Relaxed structures: ZrSn3S8

In ZrSn3S8, one S atom in 32 (next to 3 Sn) was replaced by Cl or I. All runs used one cell of 48 atoms, in which the atoms and the lattice relaxed.

Cl substituting for S (next to 3 Sn) in ZrSn3S8 (R-3m), 1 in 32, spin-polarized, relaxed in PBE:
{"group": "R3m", "cell": {"a": 15.005, "c": 18.227}, "sites": [["Cl", "3a", 0, 0, 0.7473], ["S", "3a", 0, 0, 0.2443], ["S", "9b", 0.0045, 0.5023, 0.2493], ["S", "9b", 0.0797, 0.1594, 0.9115], ["S", "9b", 0.0836, 0.1672, 0.4194], ["S", "9b", 0.1625, 0.0813, 0.0813], ["S", "9b", 0.1668, 0.3337, 0.0866], ["S", "9b", 0.1755, 0.0878, 0.5848], ["S", "18c", 0.0029, 0.2505, 0.2488], ["S", "18c", 0.0865, 0.4118, 0.4177], ["Sn", "9b", 0.0834, 0.1668, 0.165], ["Sn", "9b", 0.1761, 0.088, 0.8358], ["Sn", "18c", 0.085, 0.4171, 0.1679], ["Zr", "3a", 0, 0, 0.0018], ["Zr", "9b", 0.0113, 0.5057, 0.9996]]}

I substituting for S (next to 3 Sn) in ZrSn3S8 (R-3m), 1 in 32, relaxed in PBE:
{"group": "R3m", "cell": {"a": 15.079, "c": 18.259}, "sites": [["I", "3a", 0, 0, 0.7279], ["S", "3a", 0, 0, 0.243], ["S", "9b", 0.0051, 0.5025, 0.2498], ["S", "9b", 0.0797, 0.1594, 0.9113], ["S", "9b", 0.0818, 0.1637, 0.4226], ["S", "9b", 0.1614, 0.0807, 0.0807], ["S", "9b", 0.1669, 0.3337, 0.0873], ["S", "9b", 0.1811, 0.0905, 0.5865], ["S", "18c", 0.0026, 0.2486, 0.2485], ["S", "18c", 0.0848, 0.407, 0.4178], ["Sn", "9b", 0.083, 0.166, 0.1637], ["Sn", "9b", 0.1783, 0.0891, 0.836], ["Sn", "18c", 0.0851, 0.416, 0.1691], ["Zr", "3a", 0, 0, 0.9993], ["Zr", "9b", 0.0211, 0.5106, 0.0014]]}
